Relaxed structures: HfSiC2

Films of HfSiC2 with (11-20) faces were cut to different thicknesses. Each has the bulk's composition, and bare surfaces. Indices refer to the conventional cell of the ordered crystal (P3m1). The in-plane lattice was held at the bulk's, and all atoms relaxed.

HfSiC2 (P3m1), relaxed in PBEsol (VASP):
{"group": "P3m1", "cell": {"a": 3.305, "c": 10.95}, "sites": [["C", "1a", 0, 0, 0.2219], ["C", "1b", "1/3", "2/3", 0.0007], ["C", "1b", "1/3", "2/3", 0.4974], ["C", "1c", "2/3", "1/3", 0.7762], ["Hf", "1b", "1/3", "2/3", 0.2993], ["Hf", "1c", "2/3", "1/3", 0.5739], ["Si", "1a", 0, 0, 0.053], ["Si", "1b", "1/3", "2/3", 0.8256]]}

The (11-20) surface of HfSiC2 (P3m1), 5.0 Å film, relaxed in PBEsol (VASP):
24
Lattice="10.9504 0 0 0 5.7251 0 0 0 16.3054" pbc="T T F"
Hf 7.94 0.943 6.309
Hf 4.662 4.486 6.392
C 5.887 0.427 6.528
C 8.381 3.045 6.472
C 10.855 1.163 6.571
C 2.691 5.135 6.743
Si 1.72 0.952 6.855
Si 10.118 2.842 6.854
Si 10.325 0.149 8.153
C 8.489 0.167 8.153
Hf 4.731 1.343 8.153
C 2.448 2.118 8.153
C 5.225 3.458 8.153
C 0.035 4.029 8.153
Si 1.993 4.007 8.153
Hf 7.404 3.996 8.153
Si 1.72 0.952 9.45
Si 10.118 2.842 9.451
C 2.691 5.135 9.562
C 10.855 1.163 9.735
C 5.887 0.427 9.777
C 8.381 3.045 9.834
Hf 4.662 4.486 9.913
Hf 7.94 0.943 9.996

The (11-20) surface of HfSiC2 (P3m1), 6.6 Å film, relaxed in PBEsol (VASP):
32
Lattice="10.9504 0 0 0 5.7251 0 0 0 17.9581" pbc="T T F"
Hf 7.983 0.952 6.36
C 8.437 3.046 6.425
Hf 4.669 4.445 6.394
C 5.933 0.33 6.522
C 10.843 1.14 6.704
Si 10.132 2.841 6.949
Si 1.7 0.969 6.989
C 2.774 5.215 6.953
Hf 4.652 1.345 8.024
Hf 7.459 4.015 8.032
C 2.472 2.152 8.13
C 5.35 3.37 8.071
C 0.03 4.013 8.143
Si 10.28 0.122 8.198
C 8.448 0.207 8.235
Si 1.961 4.005 8.186
C 8.448 3.07 9.723
Si 1.961 1.143 9.772
C 0.03 1.15 9.816
Si 10.28 2.985 9.761
C 2.472 5.015 9.828
C 5.35 0.507 9.887
Hf 7.459 1.152 9.926
Hf 4.652 4.208 9.934
C 2.774 2.352 11.005
Si 1.7 3.831 10.97
Si 10.132 5.704 11.009
C 10.843 4.003 11.254
C 5.933 3.193 11.436
C 8.437 0.184 11.533
Hf 4.669 1.582 11.564
Hf 7.983 3.814 11.598

The (11-20) surface of HfSiC2 (P3m1), 8.3 Å film, relaxed in PBEsol (VASP):
40
Lattice="10.9504 0 0 0 5.7251 0 0 0 19.6109" pbc="T T F"
Hf 7.975 0.9 6.26
Hf 4.7 4.567 6.335
C 5.888 0.527 6.391
C 8.49 2.965 6.385
C 10.915 1.093 6.725
Si 10.164 2.76 6.967
C 2.784 5.167 6.981
Si 1.745 0.936 7.062
Hf 4.709 1.51 7.966
C 5.364 3.521 8.012
Hf 7.522 3.903 8.019
C 8.455 0.105 8.111
Si 10.291 0.084 8.224
Si 1.931 3.971 8.244
C 10.948 3.956 8.205
C 2.489 2.124 8.254
C 5.454 0.673 9.805
Hf 7.6 1.043 9.805
Si 1.877 1.073 9.805
C 10.881 1.057 9.805
C 8.395 3.044 9.805
Si 10.262 2.964 9.805
Hf 4.578 4.467 9.805
C 2.393 4.917 9.805
Si 10.291 0.084 11.387
C 2.489 2.124 11.357
Si 1.931 3.971 11.367
C 10.948 3.956 11.406
C 8.455 0.105 11.5
Hf 4.709 1.51 11.644
C 5.364 3.521 11.598
Hf 7.522 3.903 11.592
Si 1.745 0.936 12.549
Si 10.164 2.76 12.644
C 2.784 5.167 12.629
C 10.915 1.093 12.886
C 5.888 0.527 13.22
C 8.49 2.965 13.226
Hf 4.7 4.567 13.276
Hf 7.975 0.9 13.351
